Relaxed structures: Ca2CoNi3P4

One point defect at a time was put into Ca2CoNi3P4: Ca vacancy; Co vacancy; Ca-on-Co antisite. The perfect cell has 40 atoms. Its lattice was held, and the atoms relaxed.

Ca2CoNi3P4 (P-4m2), spin-polarized, relaxed in r2SCAN:
{"group": "P-4m2", "cell": {"a": 3.933, "c": 9.254}, "sites": [["Ca", "2g", 0, 0.5, 0.2532], ["Co", "1a", 0, 0, 0], ["Ni", "1b", 0.5, 0.5, 0], ["Ni", "2g", 0, 0.5, 0.6182], ["P", "1c", 0.5, 0.5, 0.5], ["P", "1d", 0, 0, 0.5], ["P", "2g", 0, 0.5, 0.8683]]}

A neutral Ca vacancy in Ca2CoNi3P4 (P-4m2), 40-atom cell, spin-polarized, relaxed in r2SCAN:
39
Lattice="0 7.866 0 -7.866 0 0 3.933 3.933 9.2543" pbc="T T T"
Co -3.933 0.008 0.011
Co 0 0.021 0.024
Ni -5.912 1.966 0.012
Ni -1.954 1.966 0.012
Co -3.933 3.925 0.011
Co 0 3.912 0.024
Ni -5.905 5.899 0.013
Ni -1.961 5.899 0.013
P -5.898 3.926 1.218
P -1.968 3.926 1.218
P -5.898 7.873 1.218
P -1.968 7.873 1.218
Ca -3.933 5.899 2.341
Ca 0 5.899 2.349
Ca -3.933 1.966 2.351
Ni -5.913 3.923 3.522
Ni -1.953 3.923 3.522
Ni -5.913 7.876 3.522
Ni -1.953 7.876 3.522
P -1.925 1.966 4.6
P 1.925 1.966 4.6
P -3.933 3.919 4.614
P 0 3.895 4.609
P -1.951 5.899 4.613
P 1.951 5.899 4.613
P -3.933 7.88 4.614
P 0 7.904 4.609
Ni -3.933 5.899 5.696
Ni 0 5.899 5.718
Ni -3.933 9.832 5.711
Ni 0 9.832 5.767
Ca -1.969 3.931 6.911
Ca 1.969 3.931 6.911
Ca -1.969 7.868 6.911
Ca 1.969 7.868 6.911
P -3.933 5.899 8.036
P 0 5.899 8.047
P -3.933 9.832 8.048
P 0 9.832 8.066

A neutral Ca vacancy in Ca2CoNi3P4 (P-4m2), 40-atom cell, spin-polarized, relaxed in PBEsol:
39
Lattice="0 7.7762 0 -7.7762 0 0 3.8881 3.8881 9.2182" pbc="T T T"
Co -3.888 0.019 0.017
Co 0 0.029 0.018
Ni -5.851 1.944 0.009
Ni -1.925 1.944 0.009
Co -3.888 3.869 0.017
Co 0 3.859 0.018
Ni -5.845 5.832 0.014
Ni -1.931 5.832 0.014
P -5.835 3.884 1.2
P -1.941 3.884 1.2
P -5.835 7.781 1.2
P -1.941 7.781 1.2
Ca -3.888 1.944 2.345
Ca -3.888 5.832 2.332
Ca 0 5.832 2.338
Ni -5.847 3.875 3.476
Ni -1.929 3.875 3.476
Ni -5.847 7.789 3.476
Ni -1.929 7.789 3.476
P -1.906 1.944 4.587
P 1.906 1.944 4.587
P -3.888 3.874 4.593
P 0 3.852 4.593
P -1.929 5.832 4.591
P 1.929 5.832 4.591
P -3.888 7.791 4.593
P 0 7.812 4.593
Ni -3.888 5.832 5.705
Ni 0 5.832 5.727
Ni -3.888 9.72 5.725
Ni 0 9.72 5.783
Ca -1.943 3.884 6.884
Ca 1.943 3.884 6.884
Ca -1.943 7.78 6.884
Ca 1.943 7.78 6.884
P -3.888 5.832 8.004
P 0 5.832 8.024
P -3.888 9.72 8.034
P 0 9.72 8.057

A neutral Co vacancy in Ca2CoNi3P4 (P-4m2), 40-atom cell, spin-polarized, relaxed in r2SCAN:
{"group": "I-4m2", "cell": {"a": 7.866, "c": 18.509}, "sites": [["Ca", "8i", 0, 0.2445, 0.1225], ["Ca", "8i", 0, 0.2505, 0.627], ["Co", "2b", 0, 0, 0.5], ["Co", "4f", 0, 0.5, 0.5], ["Ni", "8g", 0.2471, 0.2471, 0.5], ["Ni", "8i", 0, 0.2489, 0.8088], ["Ni", "8i", 0, 0.2509, 0.31], ["P", "2c", 0, 0.5, 0.25], ["P", "2d", 0, 0.5, 0.75], ["P", "4e", 0, 0, 0.2506], ["P", "8h", 0.2479, 0.2521, 0.25], ["P", "8i", 0, 0.2487, 0.4344], ["P", "8i", 0, 0.2621, 0.934]]}

A neutral Co vacancy in Ca2CoNi3P4 (P-4m2), 40-atom cell, spin-polarized, relaxed in PBEsol:
{"group": "I-4m2", "cell": {"a": 7.776, "c": 18.436}, "sites": [["Ca", "8i", 0, 0.2444, 0.1229], ["Ca", "8i", 0, 0.2508, 0.6269], ["Co", "2b", 0, 0, 0.5], ["Co", "4f", 0, 0.5, 0.0008], ["Ni", "8g", 0.2465, 0.2465, 0.5], ["Ni", "8i", 0, 0.2488, 0.8101], ["Ni", "8i", 0, 0.2507, 0.3118], ["P", "2c", 0, 0.5, 0.25], ["P", "2d", 0, 0.5, 0.75], ["P", "4e", 0, 0, 0.2509], ["P", "8h", 0.248, 0.252, 0.25], ["P", "8i", 0, 0.2491, 0.4348], ["P", "8i", 0, 0.2615, 0.9342]]}

A neutral Ca-on-Co antisite in Ca2CoNi3P4 (P-4m2), 40-atom cell, spin-polarized, relaxed in r2SCAN:
{"group": "I-4m2", "cell": {"a": 7.866, "c": 18.509}, "sites": [["Ca", "2b", 0, 0, 0.5], ["Ca", "8i", 0, 0.2441, 0.1284], ["Ca", "8i", 0, 0.2578, 0.6306], ["Co", "2a", 0, 0, 0], ["Co", "4f", 0, 0.5, 0.5014], ["Ni", "8g", 0.242, 0.242, 0], ["Ni", "8i", 0, 0.249, 0.8092], ["Ni", "8i", 0, 0.2515, 0.307], ["P", "2c", 0, 0.5, 0.25], ["P", "2d", 0, 0.5, 0.75], ["P", "4e", 0, 0, 0.2498], ["P", "8h", 0.2483, 0.2517, 0.75], ["P", "8i", 0, 0.2478, 0.9339], ["P", "8i", 0, 0.28, 0.427]]}

A neutral Ca-on-Co antisite in Ca2CoNi3P4 (P-4m2), 40-atom cell, spin-polarized, relaxed in PBEsol:
{"group": "I-4m2", "cell": {"a": 7.776, "c": 18.436}, "sites": [["Ca", "2a", 0, 0, 0], ["Ca", "8i", 0, 0.2437, 0.6282], ["Ca", "8i", 0, 0.2558, 0.1303], ["Co", "2b", 0, 0, 0.5], ["Co", "4f", 0, 0.5, 0.0025], ["Ni", "8g", 0.2433, 0.2433, 0.5], ["Ni", "8i", 0, 0.2494, 0.311], ["Ni", "8i", 0, 0.2517, 0.8081], ["P", "2c", 0, 0.5, 0.25], ["P", "2d", 0, 0.5, 0.75], ["P", "4e", 0, 0, 0.2504], ["P", "8h", 0.2479, 0.2521, 0.25], ["P", "8i", 0, 0.2488, 0.4345], ["P", "8i", 0, 0.2813, 0.9273]]}
